Computed properties of Ni2Ag2CdGe (P-6m2)

This crystal was derived from Ni2Cu2CdGe (P-6m2; itself made from Ni2In by substitution) by replacing Cu by Ag.

PBE: plane-wave DFT (VASP), gave the structure
PET-OMat-S: machine-learned potential, relaxed for itself

Computing times, on virtual CPUs of a shared server
Method | k-points | One run
PBE (VASP) | 11×11×8 | 2 min on 1 CPU
PET-OMat-S | n/a | under 1 s on 1 CPU
One run is the wall time to compute the 6-atom cell from scratch, at fixed geometry with those k-points, plus any analysis of its bands, orbitals and charges, which differs between methods.

A machine-learned potential finds that this structure, once disturbed, distorts and gains at least 34 meV per atom. The density of states is a broadened average over interpolated bands, and can be 20% or more from the value at the Fermi level itself. The properties listed below are for a state with no moment on Ni.

The crystal is hexagonal (P-6m2). Its primitive cell in extended XYZ format, in Å:
6
Lattice="4.4096 0 0 -2.2048 3.8189 0 0 0 5.5166" pbc="T T T"
Ni 2.205 1.273 2.758
Ni 0 2.546 0
Ag 0 0 1.372
Ag 0 0 4.145
Ge 2.205 1.273 0
Cd 0 2.546 2.758

Property | Method and value
Formation energy (eV/atom) | PBE gives 0.057, PET-OMat-S gives 0.062
Volume per atom (Å³) | PBE gives 15.48, PET-OMat-S gives 15.40
Bulk modulus (GPa) | PET-OMat-S gives 112
Density of states at E_F (states/eV per atom) | PBE gives 0.54

It has no band gap in PBE, and the states at the Fermi level are mainly Ni d.

At 0 K, PET-OMat-S finds it unstable, with imaginary vibration at the zone centre (down to 67i cm⁻¹). In PBE it is unstable against its elements.